Relaxed structures: Cd4ZnTe5

One point defect at a time was put into Cd4ZnTe5: Cd vacancy (site 1 of 4); Cd vacancy (site 4 of 4); Te vacancy (site 1 of 5). The perfect cell has 30 atoms. Its lattice was held, and the atoms relaxed.

Cd4ZnTe5 (Cm), relaxed in r2SCAN+D3(BJ):
{"group": "Cm", "cell": {"a": 15.068, "b": 4.535, "c": 11.143, "beta": 119.34}, "sites": [["Cd", "2a", 0.0039, 0, 0.0105], ["Cd", "2a", 0.1977, 0, 0.7911], ["Cd", "2a", 0.3041, 0.5, 0.2033], ["Cd", "2a", 0.396, 0, 0.5969], ["Te", "2a", 0.0102, 0, 0.2675], ["Te", "2a", 0.0954, 0.5, 0.6343], ["Te", "2a", 0.2025, 0, 0.047], ["Te", "2a", 0.2885, 0.5, 0.4458], ["Te", "2a", 0.4025, 0, 0.8536], ["Zn", "2a", 0.0992, 0.5, 0.4]]}

A neutral Cd vacancy (site 1 of 4) in Cd4ZnTe5 (Cm), 30-atom cell, relaxed in r2SCAN:
29
Lattice="-7.5803 -6.8461 -0.007 -7.5803 6.8461 -0.007 5.5039 0 -9.7662" pbc="T T T"
Cd -2.077 -2.187 -9.738
Cd -2.077 6.751 -9.738
Te 0.74 -2.28 -9.322
Te -6.841 -0.002 -9.329
Te 0.433 2.282 -9.33
Cd -6.18 -2.372 -7.864
Cd 1.4 0.09 -7.857
Cd -6.081 2.282 -7.786
Te -3.31 2.282 -7.274
Te -3.399 -2.272 -7.184
Te -10.979 -0.01 -7.191
Zn -2.762 -4.564 -5.883
Zn -2.785 0.062 -5.895
Zn -2.785 4.502 -5.895
Te -7.732 -2.265 -5.424
Te -0.152 -0.017 -5.417
Te -7.711 2.282 -5.423
Cd -6.957 -4.564 -3.947
Cd -6.974 -0.005 -3.854
Cd -6.974 4.569 -3.854
Te -4.117 -4.564 -3.576
Te -4.117 0.021 -3.566
Te -4.117 4.543 -3.566
Cd -10.905 -0.011 -2.05
Cd -3.325 -2.271 -2.043
Cd -3.508 2.282 -1.911
Te -8.277 -4.564 -1.417
Te -8.201 0.205 -1.337
Te -8.201 4.359 -1.337

A neutral Cd vacancy (site 1 of 4) in Cd4ZnTe5 (Cm), 30-atom cell, relaxed in PBEsol:
29
Lattice="-7.5047 -6.7819 -0.0054 -7.5047 6.7819 -0.0054 5.4511 0 -9.6653" pbc="T T T"
Cd -2.062 -2.157 -9.655
Cd -2.062 6.678 -9.655
Te 0.73 -2.259 -9.225
Te -6.775 -0.001 -9.231
Te 0.371 2.261 -9.239
Cd -6.13 -2.357 -7.784
Cd 1.375 0.097 -7.779
Cd -6.008 2.261 -7.706
Te -3.246 2.261 -7.259
Te -3.371 -2.252 -7.12
Te -10.876 -0.009 -7.125
Zn -2.727 -4.521 -5.826
Zn -2.764 0.069 -5.847
Zn -2.764 4.453 -5.847
Te -7.654 -2.238 -5.361
Te -0.15 -0.022 -5.356
Te -7.619 2.261 -5.36
Cd -6.883 -4.521 -3.901
Cd -6.902 -0.004 -3.793
Cd -6.902 4.526 -3.793
Te -4.069 -4.521 -3.528
Te -4.071 0.017 -3.523
Te -4.071 4.504 -3.523
Cd -3.27 -2.248 -2.012
Cd -10.774 -0.013 -2.018
Cd -3.487 2.261 -1.881
Te -8.205 -4.521 -1.399
Te -8.098 0.256 -1.286
Te -8.098 4.265 -1.286

A neutral Cd vacancy (site 1 of 4) in Cd4ZnTe5 (Cm), 30-atom cell, relaxed in r2SCAN+D3(BJ):
29
Lattice="-7.5342 -6.8019 -0.0075 -7.5342 6.8019 -0.0075 5.4699 0 -9.7087" pbc="T T T"
Cd -2.07 -2.164 -9.687
Cd -2.07 6.699 -9.687
Te 0.734 -2.266 -9.272
Te -6.8 -0.001 -9.279
Te 0.394 2.267 -9.275
Cd -6.15 -2.36 -7.817
Cd 1.384 0.093 -7.809
Cd -6.032 2.267 -7.743
Te -3.266 2.267 -7.272
Te -10.917 -0.009 -7.153
Te -3.383 -2.259 -7.145
Zn -2.741 -4.535 -5.853
Zn -2.772 0.066 -5.874
Zn -2.772 4.469 -5.874
Te -7.688 -2.244 -5.388
Te -0.154 -0.023 -5.381
Te -7.656 2.267 -5.394
Cd -6.918 -4.535 -3.921
Cd -6.933 -0.001 -3.815
Cd -6.933 4.536 -3.815
Te -4.092 -4.535 -3.557
Te -4.088 0.02 -3.55
Te -4.088 4.514 -3.55
Cd -3.292 -2.257 -2.032
Cd -10.826 -0.011 -2.04
Cd -3.498 2.267 -1.893
Te -8.235 -4.535 -1.405
Te -8.14 0.242 -1.302
Te -8.14 4.293 -1.302

A neutral Cd vacancy (site 4 of 4) in Cd4ZnTe5 (Cm), 30-atom cell, relaxed in r2SCAN:
29
Lattice="-7.5803 -6.8461 -0.007 -7.5803 6.8461 -0.007 5.5039 0 -9.7662" pbc="T T T"
Cd -2.084 -6.747 -9.738
Cd -2.084 -2.382 -9.738
Cd -1.954 2.282 -9.694
Te 0.856 2.282 -9.488
Te 0.731 -2.274 -9.313
Te -6.849 -0.008 -9.32
Cd -6.199 -2.367 -7.827
Cd 1.381 0.085 -7.82
Cd -6.15 2.282 -7.785
Te -3.407 -2.278 -7.166
Te -10.988 -0.004 -7.173
Te -3.357 2.282 -7.183
Zn -2.798 -4.564 -5.86
Zn -2.801 -0.004 -5.796
Zn -2.801 4.568 -5.796
Te -7.73 -2.299 -5.409
Te -0.149 0.017 -5.402
Te -7.738 2.282 -5.404
Cd -6.831 -0.011 -3.938
Cd -6.831 4.575 -3.938
Cd -7.019 -4.564 -3.806
Te -4.153 -4.564 -3.543
Te -4.06 0.176 -3.491
Te -4.06 4.389 -3.491
Cd -3.444 -2.196 -2.09
Cd -11.024 -0.086 -2.097
Te -8.569 -4.564 -1.444
Te -8.248 -0.01 -1.447
Te -8.248 4.574 -1.447

A neutral Cd vacancy (site 4 of 4) in Cd4ZnTe5 (Cm), 30-atom cell, relaxed in PBEsol:
29
Lattice="-7.5047 -6.7819 -0.0054 -7.5047 6.7819 -0.0054 5.4511 0 -9.6653" pbc="T T T"
Cd -2.075 -6.673 -9.643
Cd -2.075 -2.369 -9.643
Cd -1.917 2.261 -9.597
Te 0.879 2.261 -9.445
Te 0.715 -2.255 -9.218
Te -6.789 -0.006 -9.223
Cd -6.141 -2.354 -7.759
Cd 1.363 0.093 -7.754
Cd -6.081 2.261 -7.7
Te -3.378 -2.254 -7.092
Te -10.882 -0.007 -7.097
Te -3.311 2.261 -7.108
Zn -2.773 -4.521 -5.796
Zn -2.772 -0.006 -5.723
Zn -2.772 4.527 -5.723
Te -7.639 -2.275 -5.352
Te -0.134 0.015 -5.347
Te -7.653 2.261 -5.34
Cd -6.744 -0.012 -3.891
Cd -6.744 4.533 -3.891
Cd -6.955 -4.521 -3.757
Te -4.12 -4.521 -3.494
Te -4.001 0.22 -3.416
Te -4.001 4.301 -3.416
Cd -3.416 -2.168 -2.071
Cd -10.921 -0.093 -2.076
Te -8.543 -4.521 -1.44
Te -8.167 -0.01 -1.431
Te -8.167 4.531 -1.431

A neutral Cd vacancy (site 4 of 4) in Cd4ZnTe5 (Cm), 30-atom cell, relaxed in r2SCAN+D3(BJ):
29
Lattice="-7.5342 -6.8019 -0.0075 -7.5342 6.8019 -0.0075 5.4699 0 -9.7087" pbc="T T T"
Cd -2.08 -6.696 -9.677
Cd -2.08 -2.373 -9.677
Cd -1.931 2.267 -9.639
Te 0.873 2.267 -9.48
Te 0.722 -2.262 -9.262
Te -6.813 -0.006 -9.27
Cd -6.166 -2.361 -7.794
Cd 1.369 0.093 -7.786
Cd -6.109 2.267 -7.735
Te -3.391 -2.259 -7.118
Te -10.926 -0.008 -7.126
Te -3.328 2.267 -7.142
Zn -2.789 -4.535 -5.824
Zn -2.784 -0.001 -5.753
Zn -2.784 4.536 -5.753
Te -7.676 -2.283 -5.382
Te -0.142 0.015 -5.374
Te -7.694 2.267 -5.371
Cd -6.776 -0.011 -3.911
Cd -6.777 4.545 -3.911
Cd -6.983 -4.535 -3.776
Te -4.134 -4.535 -3.518
Te -4.023 0.211 -3.449
Te -4.023 4.324 -3.449
Cd -3.429 -2.172 -2.085
Cd -10.963 -0.095 -2.093
Te -8.554 -4.535 -1.442
Te -8.2 -0.011 -1.439
Te -8.2 4.546 -1.439

A neutral Te vacancy (site 1 of 5) in Cd4ZnTe5 (Cm), 30-atom cell, relaxed in r2SCAN:
29
Lattice="-7.5803 -6.8461 -0.007 -7.5803 6.8461 -0.007 5.5039 0 -9.7662" pbc="T T T"
Cd -2.008 -2.228 -9.765
Cd -9.589 -0.054 -9.772
Te 0.773 -2.365 -9.285
Te -6.807 0.083 -9.292
Te 0.373 2.282 -9.311
Cd -2.733 2.282 -9.207
Cd -5.27 2.282 -8.01
Cd -6.263 -2.308 -7.918
Cd 1.317 0.026 -7.911
Te -3.442 -6.76 -7.262
Te -3.442 -2.368 -7.262
Zn -2.644 -4.564 -5.915
Te -7.547 2.282 -5.703
Zn -2.66 -0.558 -5.576
Zn -2.66 5.123 -5.576
Te -7.721 -2.28 -5.428
Te -0.141 -0.002 -5.421
Cd -7.019 0.111 -3.995
Cd -7.019 4.453 -3.995
Cd -6.937 -4.564 -3.885
Te -4.077 -4.564 -3.623
Te -4.175 0.023 -3.569
Te -4.175 4.541 -3.569
Cd -3.434 -2.266 -2.02
Cd -11.014 -0.016 -2.027
Cd -3.527 2.282 -1.921
Te -8.317 -4.564 -1.414
Te -8.247 0.08 -1.444
Te -8.247 4.484 -1.444

A neutral Te vacancy (site 1 of 5) in Cd4ZnTe5 (Cm), 30-atom cell, relaxed in PBEsol:
29
Lattice="-7.5047 -6.7819 -0.0054 -7.5047 6.7819 -0.0054 5.4511 0 -9.6653" pbc="T T T"
Cd -1.987 -2.206 -9.668
Cd -9.492 -0.054 -9.673
Te 0.769 -2.353 -9.181
Te -6.735 0.093 -9.186
Te 0.344 2.261 -9.216
Cd -2.706 2.261 -9.101
Cd -5.23 2.261 -7.906
Cd -6.202 -2.289 -7.837
Cd 1.302 0.028 -7.832
Te -3.411 -6.694 -7.198
Te -3.411 -2.349 -7.198
Zn -2.611 -4.521 -5.863
Te -7.451 2.261 -5.664
Zn -2.638 -0.537 -5.526
Zn -2.638 5.059 -5.526
Te -7.63 -2.258 -5.368
Te -0.125 -0.003 -5.362
Cd -6.947 0.112 -3.954
Cd -6.947 4.409 -3.954
Cd -6.859 -4.521 -3.845
Te -4.026 -4.521 -3.585
Te -4.139 0.021 -3.515
Te -4.139 4.5 -3.515
Cd -3.396 -2.248 -1.996
Cd -10.901 -0.013 -2.001
Cd -3.497 2.261 -1.895
Te -8.234 -4.521 -1.398
Te -8.158 0.094 -1.421
Te -8.158 4.427 -1.421

A neutral Te vacancy (site 1 of 5) in Cd4ZnTe5 (Cm), 30-atom cell, relaxed in r2SCAN+D3(BJ):
29
Lattice="-7.5342 -6.8019 -0.0075 -7.5342 6.8019 -0.0075 5.4699 0 -9.7087" pbc="T T T"
Te 0.359 2.267 -9.254
Te 0.777 -2.373 -9.226
Te -6.757 0.106 -9.233
Cd -2.697 2.267 -9.084
Cd -6.226 -2.284 -7.879
Cd 1.309 0.016 -7.872
Cd -5.225 2.267 -7.893
Te -3.423 -6.721 -7.234
Te -3.423 -2.348 -7.234
Zn -2.63 -4.535 -5.897
Te -7.495 2.267 -5.68
Zn -2.658 -0.526 -5.569
Zn -2.658 5.061 -5.569
Te -7.679 -2.271 -5.405
Te -0.145 0.004 -5.397
Cd -6.99 0.106 -3.968
Cd -6.99 4.428 -3.968
Cd -6.887 -4.535 -3.865
Te -4.042 -4.535 -3.611
Te -4.16 0.023 -3.554
Te -4.16 4.512 -3.554
Cd -3.406 -2.25 -2.01
Cd -10.94 -0.017 -2.017
Cd -3.52 2.267 -1.914
Te -8.274 -4.535 -1.412
Te -8.19 0.1 -1.42
Te -8.19 4.434 -1.42
Cd -7.458 -2.213 -0.01
Cd -14.993 -0.054 -0.017
